HfZr3S2Se6 (Pm)

The starting structure is that of ZrSe2 (P-3m1), with 1/4 of the Se replaced by S and 1/4 of the Zr replaced by Hf in one ordered arrangement.

The geometry is from PBE+D3(BJ) (VASP, 450 eV cutoff) under symmetry constraints. Single-point runs followed with the hybrid HSE06@PBE (GPAW). Values from the machine-learned potential SevenNet-0+D3(BJ) follow a separate relaxation.

Computing times, on virtual CPUs of a shared server
Method | k-points | One run
PBE+D3(BJ) (VASP) | 4×7×2 | not given
HSE06@PBE (GPAW) | 2×4×1 | 3.4 min on 2 CPUs
SevenNet-0+D3(BJ) | n/a | under 1 s on 1 CPU
One run is the wall time to compute the 12-atom cell from scratch, at fixed geometry with those k-points, plus any analysis of its bands, orbitals and charges, which differs between methods.

The formation energy's elemental references include the S8 molecule.

The crystal is monoclinic (Pm). Its primitive cell in POSCAR format:
HfZr3S2Se6
1.0
0 -0.0019 6.4108
3.7073 0 0
0 11.9826 0
S Se Zr Hf
2 6 3 1
Direct
0.8337 0.5 0.8788
0.3379 0 0.3804
0.8301 0.5 0.3636
0.6643 0 0.1327
0.667 0 0.631
0.1678 0.5 0.1321
0.3322 0 0.863
0.1672 0.5 0.6319
0.9972 0 0.9962
0.0028 0 0.4966
0.5024 0.5 0.9969
0.4976 0.5 0.4968

Property | Method and value
Band gap (eV) | PBE+D3(BJ) gives 0.21, HSE06@PBE gives 1.00
Formation energy (eV/atom) | PBE+D3(BJ) gives −1.422, SevenNet-0+D3(BJ) gives −1.416
Volume per atom (Å³) | PBE+D3(BJ) gives 23.73, SevenNet-0+D3(BJ) gives 23.60
Bulk modulus (GPa) | PBE+D3(BJ) gives 37, SevenNet-0+D3(BJ) gives 33
Shear modulus (GPa) | PBE+D3(BJ) gives 27, SevenNet-0+D3(BJ) gives 19

At 0 K, PBE+D3(BJ) finds no imaginary vibration at the zone centre.